Relaxed structures: ZrTi3Si8

One point defect at a time was put into ZrTi3Si8: Si vacancy (next to 2 Si, 4 Ti and 2 Zr); Si vacancy (next to 4 Si and 4 Ti); Ti vacancy (site 1 of 2). The perfect cell has 36 atoms. Its lattice was held, and the atoms relaxed.

ZrTi3Si8 (Amm2), relaxed in PBEsol (VASP):
{"group": "Amm2", "cell": {"a": 7.161, "b": 3.563, "c": 13.686}, "sites": [["Si", "2a", 0, 0, 0.2433], ["Si", "2a", 0, 0, 0.5618], ["Si", "2b", 0.5, 0, 0.2494], ["Si", "2b", 0.5, 0, 0.5652], ["Si", "4c", 0.254, 0, 0.7463], ["Si", "4c", 0.2594, 0, 0.4459], ["Ti", "2b", 0.5, 0, 0.8947], ["Ti", "4c", 0.2521, 0, 0.1022], ["Zr", "2a", 0, 0, 0.8966]]}

A neutral Si vacancy (next to 2 Si, 4 Ti and 2 Zr) in ZrTi3Si8 (Amm2), 36-atom cell, relaxed in PBEsol (VASP):
35
Lattice="3.5632 7.1605 0 -5.3447 0 -6.8432 -5.3447 0 6.8432" pbc="T T T"
Zr -5.341 0.013 -5.446
Si -5.347 1.818 -3.359
Si -3.576 3.578 -3.403
Si -5.346 5.337 -3.381
Si -1.79 5.355 -3.379
Si -7.13 0 -3.336
Si -3.561 0.005 -3.343
Ti -7.171 1.804 -1.427
Ti -3.521 1.802 -1.43
Ti -3.578 5.341 -1.394
Ti -0.012 5.379 -1.405
Si -1.776 3.586 -0.924
Si 1.8 7.145 -0.86
Si -5.349 7.151 -0.865
Si -5.351 0.122 -0.702
Si -5.343 3.328 -0.5
Si -8.874 1.861 0.713
Si -1.815 1.859 0.706
Si -5.345 5.303 0.726
Si -1.773 5.318 0.694
Si 1.772 5.314 0.762
Zr -3.566 0.005 1.385
Ti -7.154 3.609 1.425
Ti -3.531 3.618 1.427
Ti -0.008 3.574 1.41
Zr -3.561 7.152 1.389
Si -7.1 1.827 3.419
Si -3.587 1.828 3.421
Si -5.345 3.58 3.393
Si -1.771 3.579 3.441
Si -5.34 0.014 3.487
Si -3.554 5.351 3.456
Ti -5.341 1.81 5.441
Ti -1.755 5.326 5.457
Si -3.575 3.602 5.947

A neutral Si vacancy (next to 4 Si and 4 Ti) in ZrTi3Si8 (Amm2), 36-atom cell, relaxed in PBEsol (VASP):
35
Lattice="3.5632 7.1605 0 -5.3447 0 -6.8432 -5.3447 0 6.8432" pbc="T T T"
Zr -1.788 7.157 -5.425
Si -5.345 1.823 -3.363
Si -3.537 3.588 -3.405
Si -5.344 5.337 -3.363
Si -1.693 5.288 -3.377
Si -7.126 0 -3.312
Si -3.526 0.043 -3.325
Ti -7.124 1.81 -1.378
Ti -3.566 1.816 -1.384
Ti -3.565 5.35 -1.378
Ti -0.004 5.414 -1.371
Si -1.721 3.582 -0.991
Si -1.782 0 -0.851
Si -5.349 0.028 -0.819
Si -5.345 3.58 -0.835
Si -5.341 7.132 -0.819
Si -8.925 1.866 0.704
Si -1.764 1.869 0.701
Si -1.764 5.295 0.704
Si 1.764 5.292 0.701
Si -5.345 1.882 0.84
Si -5.344 5.279 0.84
Zr -7.126 0 1.409
Zr -3.557 0.004 1.418
Ti -7.184 3.583 1.386
Ti -3.505 3.577 1.386
Ti 0 3.58 1.446
Si -1.808 3.572 3.438
Si -7.024 1.91 3.458
Si -3.652 1.873 3.466
Si -3.665 5.251 3.458
Si -1.819 7.118 3.518
Ti -5.341 1.747 5.472
Ti -1.779 5.345 5.459
Si -3.623 3.579 5.852

A neutral Ti vacancy (site 1 of 2) in ZrTi3Si8 (Amm2), 36-atom cell, relaxed in PBEsol (VASP):
35
Lattice="3.5632 7.1605 0 -5.3447 0 -6.8432 -5.3447 0 6.8432" pbc="T T T"
Zr -5.345 0 -5.463
Si -5.343 1.816 -3.372
Si -1.781 1.829 -3.364
Si -3.563 3.58 -3.405
Si -5.345 5.331 -3.364
Si -1.783 5.344 -3.372
Si -3.559 0.026 -3.325
Si -3.567 7.135 -3.325
Ti -7.142 1.801 -1.427
Ti -3.566 1.797 -1.393
Ti -3.56 5.363 -1.393
Ti 0.016 5.36 -1.427
Si -5.345 0 -0.771
Si -1.771 0.032 -0.825
Si -5.341 3.582 -0.85
Si -1.786 3.579 -0.85
Si -5.355 7.129 -0.825
Si -8.919 1.862 0.71
Si 1.792 5.298 0.71
Si -5.215 1.934 0.828
Si -1.893 1.922 0.839
Si -5.234 5.238 0.839
Si -1.911 5.227 0.828
Zr -7.121 0.043 1.394
Ti -7.116 3.574 1.416
Ti -0.01 3.587 1.416
Zr -0.005 7.117 1.394
Si -3.566 1.832 3.382
Si -5.325 3.587 3.369
Si -1.801 3.574 3.369
Si -3.56 5.329 3.382
Si -5.345 0 3.518
Ti -5.328 1.82 5.42
Ti -1.798 5.341 5.42
Si -3.563 3.58 5.92
